Relaxed structures: Zn2STe

In Zn2STe, a fraction x of the Te atoms was replaced by Se. Every composition used one cell of 12 atoms with 3 of these sites, and the atoms and the lattice relaxed.

Zn2STe (C2), relaxed in r2SCAN (our DFT code):
{"group": "C2", "cell": {"a": 5.772, "b": 5.769, "c": 5.728, "beta": 90.02}, "sites": [["S", "2b", 0, 0.5001, 0.5], ["Te", "2a", 0, 0.9999, 0], ["Zn", "4c", 0.2499, 0.25, 0.2814]]}

Zn2STe (C2), relaxed in PBEsol (our DFT code):
{"group": "C2", "cell": {"a": 5.728, "b": 5.723, "c": 5.694, "beta": 90.03}, "sites": [["S", "2b", 0, 0.5, 0.5], ["Te", "2a", 0, 0.9999, 0], ["Zn", "4c", 0.2499, 0.25, 0.2819]]}

Zn2STe (C2), relaxed in MS1 (VASP):
{"group": "C2", "cell": {"a": 5.779, "b": 5.765, "c": 5.763, "beta": 90.08}, "sites": [["S", "2b", 0, 0.499, 0.5], ["Te", "2a", 0, 0, 0], ["Zn", "4c", 0.2492, 0.7505, 0.7215]]}

Zn2STe (C2), relaxed in AM05 (SIESTA):
{"group": "C2", "cell": {"a": 5.788, "b": 5.785, "c": 5.765, "beta": 90.03}, "sites": [["S", "2b", 0, 0.5001, 0.5], ["Te", "2a", 0, 0.9998, 0], ["Zn", "4c", 0.2498, 0.25, 0.2837]]}

Zn6S3Te2Se (C2), relaxed in PBEsol (our DFT code):
{"group": "C2", "cell": {"a": 12.597, "b": 5.642, "c": 7.981, "beta": 108.3}, "sites": [["S", "2b", 0, 0.9997, 0.5], ["S", "4c", 0.1667, 0.5, 0.8385], ["Se", "2a", 0, 0.0017, 0], ["Te", "4c", 0.1653, 0.4995, 0.3296], ["Zn", "4c", 0.0111, 0.2393, 0.7502], ["Zn", "4c", 0.1553, 0.7456, 0.5958], ["Zn", "4c", 0.1697, 0.7649, 0.0698]]}

Zn6S3Te2Se (C2), relaxed in AM05 (SIESTA):
{"group": "C2", "cell": {"a": 12.741, "b": 5.702, "c": 8.072, "beta": 108.38}, "sites": [["S", "2b", 0, 0.0002, 0.5], ["S", "4c", 0.1666, 0.5001, 0.8387], ["Se", "2a", 0, 0.0015, 0], ["Te", "4c", 0.1654, 0.4994, 0.3294], ["Zn", "4c", 0.0117, 0.2391, 0.7501], ["Zn", "4c", 0.1545, 0.7453, 0.5961], ["Zn", "4c", 0.1703, 0.7654, 0.0691]]}

Zn6S3TeSe2 (C2), relaxed in PBEsol (our DFT code):
{"group": "C2", "cell": {"a": 12.444, "b": 5.566, "c": 7.879, "beta": 108.4}, "sites": [["S", "2b", 0, 0.0002, 0.5], ["S", "4c", 0.1667, 0.4997, 0.8287], ["Se", "4c", 0.1686, 0.5011, 0.3379], ["Te", "2a", 0, 0.9984, 0], ["Zn", "4c", 0.0033, 0.2614, 0.7346], ["Zn", "4c", 0.1628, 0.7537, 0.5868], ["Zn", "4c", 0.1787, 0.7348, 0.0826]]}

Zn2SSe (C2), relaxed in r2SCAN (our DFT code):
{"group": "C2", "cell": {"a": 5.528, "b": 5.526, "c": 5.527, "beta": 90.01}, "sites": [["S", "2b", 0, 0.5, 0.5], ["Se", "2a", 0, 0, 0], ["Zn", "4c", 0.25, 0.25, 0.2629]]}

Zn2SSe (C2), relaxed in AM05 (SIESTA):
{"group": "C2", "cell": {"a": 5.548, "b": 5.546, "c": 5.56, "beta": 90.02}, "sites": [["S", "2b", 0, 0.4999, 0.5], ["Se", "2a", 0, 0, 0], ["Zn", "4c", 0.2499, 0.75, 0.7355]]}
